Computed properties of PdNi (Cmcm)

The starting structure is a calculated one from the Alexandria database (agm003293679).

How was it computed?
VASP relaxed the cell in r2SCAN, with PBE PAW potentials (Ni, Pd), a 450 eV cutoff, Gaussian smearing of 0.1 eV. That geometry also served for PBEsol+SOC (VASP) and LAK (VASP). A copy was also relaxed with PBEsol (VASP).

Computing times, on virtual CPUs of a shared Intel Xeon server
Method | k-points | One run
r2SCAN (VASP) | 14×14×9 | not given
r2SCAN (GPAW) | 14×14×9 | 1.7 h on 8 CPUs
PBEsol (VASP) | 14×14×9 | not given
PBEsol+SOC (VASP) | 14×14×9 | not given
mBEEF (VASP) | 14×14×9 | not given
LAK (VASP) | 14×14×9 | not given
RPA@PBEsol (VASP) | n/a | not given
One run is the wall time to compute the 4-atom cell from scratch, at fixed geometry with those k-points, plus any analysis of its bands, orbitals and charges, which differs between methods. The RPA's time for a cell covers about twenty starts of its program, on the primitive cell and several k-meshes, which count as one run.

r2SCAN tends to overstate a metal's moments. The density of states is a broadened average over interpolated bands, and can be 20% or more from the value at the Fermi level itself. The spins were started parallel.

Where are the atoms?
{"space_group": "Cmcm (No. 63)", "abc_angstrom": [2.653, 9.718, 4.028], "angles": [90, 90, 90], "sites": [["Ni", "4c", 0, 0.0643, 0.75], ["Pd", "4c", 0, 0.671, 0.25]]}

What is known of its stability?
In r2SCAN it is unstable against its elements. The RPA's numerical error is about 5 meV per atom in a crystal with a clear gap and 15 in one without (40 in a magnetic metal), or at times three times that, so it doesn't resolve smaller differences. Its formation energies count from magnetic elements whose own energies can be 0.1 to 0.2 eV per atom off. Per Ni atom, the RPA's numerical error is 2 times as large. In RPA@PBEsol (VASP), at the r2SCAN geometry and so with some strain energy, this crystal's formation energy from the elements is 0.000 eV/atom, and a state without spin lies 156 meV per Ni atom higher.

What does the calculation predict?
Property | Method and value
Formation energy (eV/atom) | r2SCAN gives 0.062, PBEsol gives 0.066
Spin moment per atom (μB) | r2SCAN gives 0.54, PBEsol gives 0.52, PBEsol+SOC gives 0.52, LAK gives 0.54
Volume per atom (Å³) | r2SCAN gives 12.98, PBEsol gives 12.67
Density of states within 0.4 eV of E_F (states/eV per atom) | r2SCAN gives 1.28, PBEsol gives 1.59, PBEsol+SOC gives 1.61, LAK gives 1.04

It has no band gap in r2SCAN, and the states at the Fermi level are mainly Ni d and Pd d.

What has been measured?
A sample of this composition has been made, with a cell that fits Fm-3m (quoted by Loria et al., 2018).